Crystal record: Pd4TeSe3S4 (P1)

This crystal was built from PdSeS (Pca21; itself made from PdSe2 by substitution) by replacing 25% of the Se by Te in an ordered pattern.

Structure relaxed by PBEsol in the program VASP.

Computing times, on virtual CPUs of a shared server
Method | k-points | One run
PBEsol (VASP) | 4×5×4 | 3.5 min on 2 CPUs
One run is the wall time to compute the 12-atom cell from scratch, at fixed geometry with those k-points, plus any analysis of its bands, orbitals and charges, which differs between methods.

The formation energy's elemental references include the S8 molecule.

Property | PBEsol
Formation energy (eV/atom) | −0.288
Volume per atom (Å³) | 20.16

It has no band gap in PBEsol. The machine-learned potential PET-OMat-S has no result, as it relaxes the crystal to another structure.

Its PBEsol energy of mixing from PdSeS and PdTeS in the Pca21 structure is +6 meV/atom.

The crystal is triclinic (P1). Its primitive cell in extended XYZ format, in Å:
12
Lattice="5.7816 -0.0129 -0.0103 0.0124 -5.6877 -0.0413 0.0171 -0.068 -7.3579" pbc="T T T"
S 2.207 -0.808 -6.684
S 3.597 -5.005 -3.134
S 0.716 -0.863 -3.119
S 5.11 -4.958 -6.601
Te 0.641 -3.628 -0.832
Se 5.146 -2.124 -4.425
Se 2.265 -3.728 -4.43
Se 3.552 -1.991 -0.635
Pd 5.787 -4.4 -3.723
Pd 2.893 -1.457 -3.735
Pd 2.954 -4.334 -7.256
Pd 5.798 -1.397 -7.25